Crystal record: MgZnTi2O6 (C2/c)

MgZnTi2O6 was derived from MgSiO3 (C2/c) by replacing 50% of the Mg by Zn in an ordered pattern, then replacing Si by Ti.

Method
Structure relaxed by r2SCAN in the program VASP. Also run on that structure: the hybrid HSE06 (VASP). Relaxed separately: PBEsol (VASP).

Computing times, on virtual CPUs of a shared server
Method | k-points | One run
r2SCAN (VASP) | 3×3×4 | not given
r2SCAN (GPAW) | 3×3×4 | 18 min on 8 CPUs
PBEsol (VASP) | 3×3×4 | not given
rSCAN (Quantum ESPRESSO) | 3×3×4 | not given
HSE06 (VASP) | 2×2×2 | not given
One run is the wall time to compute the 20-atom cell from scratch, at fixed geometry with those k-points, plus any analysis of its bands, orbitals and charges, which differs between methods.

The HSE06 k-mesh misses a band edge, which was reached by a step of 0.19 eV along the r2SCAN bands. In r2SCAN, the conduction edge lies off the points of symmetry and was only roughly located, which at times puts the electron mass 10% or more off.

Structure
{"space_group": "C2/c (No. 15)", "abc_angstrom": [9.402, 10.008, 5.679], "angles": [90, 113.28, 90], "sites": [["O", "8f", 0.386, 0.0594, 0.0145], ["O", "8f", 0.1125, 0.2406, 0.6066], ["O", "8f", 0.1286, 0.0694, 0.1513], ["Zn", "4e", 0, 0.2008, 0.25], ["Mg", "4e", 0, 0.0928, 0.75], ["Ti", "8f", 0.3396, 0.0887, 0.2917]]}

Properties
Property | Method and value
Band gap (eV) | r2SCAN gives 3.96, HSE06 gives 5.26, PBEsol gives 3.45
Formation energy (eV/atom) | r2SCAN gives −2.881, PBEsol gives −2.684
Volume per atom (Å³) | r2SCAN gives 12.27, PBEsol gives 12.22
Harmonic-mean electron mass (m_e) | r2SCAN gives 2.506
Harmonic-mean hole mass (m_e) | r2SCAN gives 3.54

In r2SCAN the gap is indirect; the valence edge is mainly O p; the conduction edge is mainly Ti d. The force field rigid-ion Morse disagrees on the volume per atom, giving 13.59 Å³. The machine-learned potential SevenNet-l3i5 disagrees on the volume per atom, giving 13.19 Å³.

Experiment
A sample of this composition has been made, with a cell that fits R-3 (Muammar et al., 2022).

Stability
At 0 K, PBEsol finds no imaginary vibration at the zone centre.